Relaxed structures: TaS2

In a sheet of TaS2, every Ta atom was replaced by V, Nb or Pt. Each began in the structure of TaS2, and the atoms and the in-plane lattice relaxed within its symmetry.

A sheet of VS2, spin-polarized, relaxed in WC (SIESTA):
3
Lattice="3.1489 0 0 -1.5744 2.727 0 0 0 15.9558" pbc="T T F"
S 1.574 0.909 6.498
V 0 0 7.978
S 0 1.818 9.457

A sheet of NbS2, relaxed in LDA (VASP):
3
Lattice="3.3139 0 0 -1.6569 2.8699 0 0 0 16.0803" pbc="T T F"
S 1.657 0.957 6.494
Nb 0 0 8.04
S 0 1.913 9.586

A sheet of PtS2, relaxed in PBEsol (GPAW):
3
Lattice="3.5344 0 0 -1.7672 3.0609 0 0 0 16.0118" pbc="T T F"
S 1.767 1.02 6.785
Pt 0 0 8.006
S 0 2.041 9.227

A sheet of PtS2, relaxed in WC (SIESTA):
3
Lattice="3.5396 0 0 -1.7698 3.0654 0 0 0 16.0118" pbc="T T F"
S 1.77 1.022 6.757
Pt 0 0 8.006
S 0 2.044 9.255

A sheet of VS2, held on the lattice of TaS2, spin-polarized, relaxed in PBEsol (GPAW):
3
Lattice="3.3291 0 0 -1.6645 2.883 0 0 0 16.0887" pbc="T T F"
S 1.665 0.961 6.652
V 0 0 8.044
S 0 1.922 9.437

A sheet of VS2, held on the lattice of TaS2, spin-polarized, relaxed in LDA (VASP):
3
Lattice="3.3067 0 0 -1.6533 2.8637 0 0 0 16.0887" pbc="T T F"
S 1.653 0.955 6.658
V 0 0 8.044
S 0 1.909 9.43

A sheet of VS2, held on the lattice of TaS2, spin-polarized, relaxed in WC (SIESTA):
3
Lattice="3.3441 0 0 -1.6721 2.8961 0 0 0 16.0887" pbc="T T F"
S 1.672 0.965 6.644
V 0 0 8.044
S 0 1.931 9.445
